Relaxed structures: B2NP

In B2NP, every B atom was replaced by Al or Ga. Each began in the structure of B2NP, and the atoms and the lattice relaxed within its symmetry.

B2NP (P3m1), unstable to distortion according to a learned potential, relaxed in PBE+D3(BJ):
{"group": "P3m1", "cell": {"a": 2.598, "c": 14.366}, "sites": [["B", "1b", "1/3", "2/3", 0.0295], ["B", "1b", "1/3", "2/3", 0.491], ["B", "1c", "2/3", "1/3", 0.2603], ["B", "1c", "2/3", "1/3", 0.8071], ["N", "1a", 0, 0, 0.2609], ["N", "1c", "2/3", "1/3", 0.4912], ["P", "1a", 0, 0, 0.7211], ["P", "1c", "2/3", "1/3", 0.939]]}

Al2NP (P3m1), unstable to distortion according to a learned potential, relaxed in PBE+D3(BJ):
{"group": "P3m1", "cell": {"a": 3.293, "c": 11.495}, "sites": [["Al", "1b", "1/3", "2/3", 0.0897], ["Al", "1b", "1/3", "2/3", 0.5089], ["Al", "1c", "2/3", "1/3", 0.2892], ["Al", "1c", "2/3", "1/3", 0.7819], ["N", "1a", 0, 0, 0.2275], ["N", "1c", "2/3", "1/3", 0.4494], ["P", "1a", 0, 0, 0.6718], ["P", "1c", "2/3", "1/3", 0.9815]]}

Ga2NP (P3m1), unstable to distortion according to a learned potential, relaxed in PBE+D3(BJ):
{"group": "P3m1", "cell": {"a": 3.401, "c": 11.725}, "sites": [["Ga", "1b", "1/3", "2/3", 0.0788], ["Ga", "1b", "1/3", "2/3", 0.5065], ["Ga", "1c", "2/3", "1/3", 0.2858], ["Ga", "1c", "2/3", "1/3", 0.784], ["N", "1a", 0, 0, 0.2306], ["N", "1c", "2/3", "1/3", 0.4527], ["P", "1a", 0, 0, 0.681], ["P", "1c", "2/3", "1/3", 0.9807]]}
